Computed properties of Mg4PdAu2 (R-3m)

The starting structure is a calculated one from the Alexandria database (agm005841371).

Method
r2SCAN: meta-GGA DFT (our DFT code), gave the structure
PET-OMat-S: machine-learned potential, relaxed for itself
BEEF-vdW: plane-wave DFT (VASP), relaxed for itself

Computing times, on virtual CPUs of a shared AMD EPYC server
Method | k-points | One run
r2SCAN (our DFT code) | 9×9×9 | 60 s on 1 CPU
r2SCAN (VASP) | 9×9×9 | not given
BEEF-vdW (VASP) | 9×9×9 | not given
r2SCAN+SOC (our DFT code) | 9×9×9 | 64 s on 2 CPUs
HSE06 (our DFT code) | 7×7×7 | 49 s on 6 CPUs
PET-OMat-S | n/a | under 1 s on 1 CPU
One run is the wall time to compute the 7-atom cell from scratch, at fixed geometry with those k-points, plus any analysis of its bands, orbitals and charges, which differs between methods.

BEEF-vdW is a GGA with nonlocal correlation for dispersion forces, fitted with surface chemistry in mind. The density of states is a broadened average over interpolated bands, and can be 20% or more from the value at the Fermi level itself.

Structure
The crystal is trigonal (R-3m). Its primitive cell in JSON:
{"lattice_angstrom": [[4.5261, 0.0, 0.0], [-2.2631, -3.9197, 0.0], [0.0, 2.6132, -7.3333]], "species": ["Mg", "Mg", "Mg", "Mg", "Pd", "Au", "Au"], "fractional": [[0.8732, 0.7463, 0.6195], [0.1268, 0.2537, 0.3805], [0.6227, 0.2455, 0.8682], [0.3773, 0.7545, 0.1318], [0.0, 0.0, 0.0], [0.7482, 0.4963, 0.2444], [0.2518, 0.5037, 0.7556]]}

Stability
At 0 K, PET-OMat-S finds no imaginary vibration in a supercell of 56 atoms.

Properties
Property | Method and value
Formation energy (eV/atom) | r2SCAN gives −0.616, PET-OMat-S gives −0.604, BEEF-vdW gives −0.564
Volume per atom (Å³) | r2SCAN gives 18.59, PET-OMat-S gives 19.12, BEEF-vdW gives 19.61
Bulk modulus (GPa) | PET-OMat-S gives 68
Density of states at E_F (states/eV per atom) | r2SCAN gives 0.30, BEEF-vdW gives 0.34

It has no band gap in r2SCAN. It has none in HSE06 either. The force field EAM has no result, as it relaxes the crystal to another structure.